Computed properties of Nb2Cr3Mo4 (P-3m1)

This crystal was modelled from Nb2W3Mo4 (P-3m1) by replacing W by Cr.

The geometry is from r2SCAN (our DFT code, 500 eV cutoff) under symmetry constraints. Values from the hybrid HSE06 (our DFT code), PBEsol (our DFT code) and the machine-learned potential MACE-MPA-0 follow a separate relaxation.

Computing times, on virtual CPUs of a shared AMD EPYC server
Method | k-points | One run
r2SCAN (our DFT code) | 9×9×4 | 48 s on 1 CPU
r2SCAN (VASP) | 9×9×4 | not given
PBEsol (our DFT code) | 9×9×4 | 27 s on 1 CPU
r2SCAN (our DFT code, second run) | 9×9×4 | 40 s on 1 CPU
TM (VASP) | 9×9×4 | not given
HSE06 (our DFT code) | 9×9×4 | 73 s on 8 CPUs
HISS (our DFT code) | 9×9×4 | 74 s on 8 CPUs
MACE-MPA-0 | n/a | under 1 s on 1 CPU
One run is the wall time to compute the 9-atom cell from scratch, at fixed geometry with those k-points, plus any analysis of its bands, orbitals and charges, which differs between methods.

The properties listed below are for a state with no moment on Cr. HSE06 tends to make a metal's bands too wide and its moments too large, so a GGA is often nearer to measurement. The density of states is a broadened average over interpolated bands, and can be 20% or more from the value at the Fermi level itself.

Property | r2SCAN | HSE06 | PBEsol | MACE-MPA-0
Formation energy (eV/atom) | 0.150 | 0.435 | 0.051 | 0.056
Volume per atom (Å³) | 14.72 | 14.52 | 14.43 | 15.00
Bulk modulus (GPa) | n/a | n/a | n/a | 280
Density of states at E_F (states/eV per atom) | 0.54 | 0.44 | 0.57 | n/a
Highest phonon at Γ (cm⁻¹) | n/a | n/a | 264 | 258

It has no band gap in r2SCAN, and the states at the Fermi level are mainly Cr d and Mo d. It has none in HSE06 or HISS either.

At 0 K, PBEsol finds no imaginary vibration at the zone centre. In r2SCAN it is unstable against its elements.

The crystal is trigonal (P-3m1). Its primitive cell in POSCAR format:
Nb2Cr3Mo4
1.0
4.3625 0 0
-2.1813 3.7781 0
0 0 8.0406
Nb Mo Cr
2 4 3
Direct
0.3333 0.6667 0.2276
0.6667 0.3333 0.7724
0 0 0.3402
0 0 0.6598
0.3333 0.6667 0.8879
0.6667 0.3333 0.1121
0 0 0
0.3333 0.6667 0.556
0.6667 0.3333 0.444